Relaxed structures: LaNi6Cu6

One point defect at a time was put into LaNi6Cu6: Ni vacancy (10-fold site); Cu vacancy (site 2 of 3); Cu vacancy (site 3 of 3). The perfect cell has 26 atoms. Its lattice was held, and the atoms relaxed.

LaNi6Cu6 (C2/m), relaxed in r2SCAN:
{"group": "C2/m", "cell": {"a": 9.588, "b": 8.339, "c": 4.714, "beta": 119.45}, "sites": [["Cu", "4g", 0, 0.3538, 0], ["Cu", "4i", 0.1427, 0.5, 0.643], ["Cu", "4i", 0.2298, 0, 0.7298], ["La", "2a", 0, 0, 0], ["Ni", "4e", 0.25, 0.25, 0], ["Ni", "4f", 0.25, 0.25, 0.5], ["Ni", "4h", 0, 0.2316, 0.5]]}

LaNi6Cu6 (C2/m), relaxed in PBEsol:
{"group": "C2/m", "cell": {"a": 9.536, "b": 8.285, "c": 4.7, "beta": 119.53}, "sites": [["Cu", "4g", 0, 0.3534, 0], ["Cu", "4i", 0.1433, 0.5, 0.6435], ["Cu", "4i", 0.2276, 0, 0.7276], ["La", "2a", 0, 0, 0], ["Ni", "4e", 0.25, 0.25, 0], ["Ni", "4f", 0.25, 0.25, 0.5], ["Ni", "4h", 0, 0.2294, 0.5]]}

A neutral Ni vacancy (10-fold site) in LaNi6Cu6 (C2/m), 26-atom cell, relaxed in r2SCAN:
25
Lattice="2.357 4.1696 4.1743 2.357 -4.1696 4.1743 7.0711 -4.1696 -4.1743" pbc="T T T"
Ni 3.536 -2.085 -2.087
Ni 5.94 -2.115 -2.083
Cu 7.017 -4.209 -1.167
Cu 9.388 -5.374 -0.017
Cu 4.714 -2.949 -0.002
Ni 7.1 -1.972 -0.022
Ni 2.343 -1.884 -0.004
La 0 0 0
La 4.714 0 0
Cu 7.124 -4.197 1.2
Cu 7.078 -0.016 1.918
Cu 2.282 0.081 1.937
Ni 1.179 -2.085 2.087
Ni 5.893 -2.085 2.087
Ni 8.263 -2.131 2.088
Ni 3.522 -2.039 2.087
Cu 9.503 -4.251 2.237
Cu 4.707 -4.154 2.257
Cu 4.661 0.028 2.974
Ni 9.442 -2.285 4.178
Ni 4.685 -2.197 4.196
Cu 7.072 -1.22 4.176
Cu 2.397 1.205 4.192
Cu 4.768 0.04 5.341
Ni 5.845 -2.055 6.257

A neutral Ni vacancy (10-fold site) in LaNi6Cu6 (C2/m), 26-atom cell, relaxed in PBEsol:
25
Lattice="2.3498 4.1425 4.149 2.3498 -4.1425 4.149 7.0495 -4.1425 -4.149" pbc="T T T"
Ni 3.525 -2.071 -2.074
Ni 5.927 -2.105 -2.075
Cu 6.999 -4.181 -1.165
Cu 9.364 -5.344 -0.015
Cu 4.703 -2.926 -0.003
Ni 2.336 -1.855 -0.003
Ni 7.084 -1.94 -0.025
La 0 0 0
La 4.7 0 0
Cu 7.102 -4.17 1.199
Cu 7.058 -0.017 1.889
Cu 2.269 0.084 1.909
Ni 1.175 -2.071 2.074
Ni 5.875 -2.071 2.074
Ni 8.237 -2.12 2.077
Ni 3.512 -2.023 2.072
Cu 9.48 -4.226 2.24
Cu 4.692 -4.125 2.26
Cu 4.647 0.028 2.95
Ni 9.413 -2.288 4.152
Ni 4.665 -2.202 4.174
Cu 7.046 -1.217 4.152
Cu 2.385 1.202 4.164
Cu 4.75 0.039 5.314
Ni 5.822 -2.038 6.224

A neutral Cu vacancy (site 2 of 3) in LaNi6Cu6 (C2/m), 26-atom cell, relaxed in r2SCAN:
25
Lattice="2.357 4.1696 4.1743 2.357 -4.1696 4.1743 7.0711 -4.1696 -4.1743" pbc="T T T"
La 7.078 -4.17 -4.01
Ni 8.259 -6.269 -2.062
Ni 8.259 -2.07 -2.062
Cu 9.433 -5.395 0.014
Cu 4.709 -2.943 -0.005
Cu 9.433 -2.944 0.014
Ni 2.364 -1.929 0.018
Ni 7.063 -1.87 -0.032
Cu 7.046 -4.17 0.938
Cu 7.058 0 1.949
Cu 2.38 0 1.956
Ni 8.233 -6.216 2.066
Ni 3.536 -2.084 2.115
Ni 5.891 -2.093 2.068
Ni 8.233 -2.123 2.066
Ni 3.536 2.084 2.115
Cu 4.707 -4.17 2.246
Cu 9.442 -4.17 2.265
Cu 4.73 0 3.005
La 7.063 -4.17 4.122
Ni 9.42 -2.299 4.143
Ni 4.721 -2.241 4.192
Cu 7.066 -1.227 4.169
Cu 4.726 0 5.407
Ni 8.248 -2.077 6.242

A neutral Cu vacancy (site 2 of 3) in LaNi6Cu6 (C2/m), 26-atom cell, relaxed in PBEsol:
25
Lattice="2.3498 4.1425 4.149 2.3498 -4.1425 4.149 7.0495 -4.1425 -4.149" pbc="T T T"
La 7.058 -4.142 -3.991
Ni 8.231 -6.222 -2.049
Ni 8.231 -2.063 -2.049
Cu 9.403 -5.364 0.014
Cu 4.696 -2.921 -0.004
Cu 9.403 -2.921 0.014
Ni 2.356 -1.898 0.018
Ni 7.042 -1.83 -0.024
Cu 7.029 -4.142 0.92
Cu 2.373 0 1.925
Cu 7.038 0 1.922
Ni 5.873 -6.204 2.057
Ni 8.21 -6.178 2.058
Ni 3.525 -2.071 2.1
Ni 5.873 -2.081 2.057
Ni 8.21 -2.107 2.058
Ni 3.525 2.071 2.1
Cu 4.692 -4.142 2.252
Cu 9.413 -4.142 2.263
Cu 4.715 0 2.98
La 7.041 -4.142 4.093
Ni 9.392 -2.313 4.125
Cu 7.046 -1.222 4.145
Ni 4.706 -2.244 4.167
Cu 4.708 0 5.378

A neutral Cu vacancy (site 3 of 3) in LaNi6Cu6 (C2/m), 26-atom cell, relaxed in r2SCAN:
25
Lattice="2.357 4.1696 4.1743 2.357 -4.1696 4.1743 7.0711 -4.1696 -4.1743" pbc="T T T"
Ni 5.905 -2.083 -2.074
Cu 7.058 -4.17 -1.144
Cu 9.408 -5.378 -0.004
Cu 9.408 -2.961 -0.004
Cu 4.733 -2.941 -0.028
Ni 7.092 -1.907 0.005
La 0.156 0 0.084
La 4.567 0 0.057
Cu 7.121 -4.17 1.223
Cu 7.077 0 1.86
Ni 5.889 -2.09 2.072
Ni 8.262 -2.087 2.1
Ni 1.199 -2.046 2.09
Ni 3.504 -2.05 2.063
Ni 1.199 2.046 2.09
Ni 3.504 2.05 2.063
Cu 4.684 -4.17 2.177
Cu 9.457 -4.17 2.343
Cu 4.719 0 2.967
Ni 4.694 -2.113 4.142
Cu 7.09 -1.228 4.146
Ni 4.694 2.113 4.142
Ni 9.449 -2.263 4.179
Cu 4.662 0 5.396
Ni 8.246 -2.08 6.246

A neutral Cu vacancy (site 3 of 3) in LaNi6Cu6 (C2/m), 26-atom cell, relaxed in PBEsol:
25
Lattice="2.3498 4.1425 4.149 2.3498 -4.1425 4.149 7.0495 -4.1425 -4.149" pbc="T T T"
Ni 5.886 -2.068 -2.061
Cu 7.038 -4.142 -1.143
Cu 9.383 -5.348 -0.003
Cu 4.714 -2.92 -0.023
Cu 9.383 -2.937 -0.003
Ni 2.329 -2.019 -0.035
Ni 7.072 -1.881 0.004
La 0.142 0 0.079
La 4.565 0 0.053
Cu 7.094 -4.142 1.221
Cu 7.055 0 1.84
Ni 3.494 -2.025 2.046
Ni 3.494 2.025 2.046
Ni 5.872 -2.077 2.059
Ni 8.236 -2.074 2.088
Ni 1.195 -2.021 2.073
Ni 1.195 2.021 2.073
Cu 4.664 -4.142 2.192
Cu 9.435 -4.142 2.334
Cu 4.704 0 2.948
Ni 4.679 -2.124 4.114
Cu 7.064 -1.223 4.126
Ni 9.422 -2.262 4.153
Cu 4.655 0 5.366
Ni 8.221 -2.065 6.208
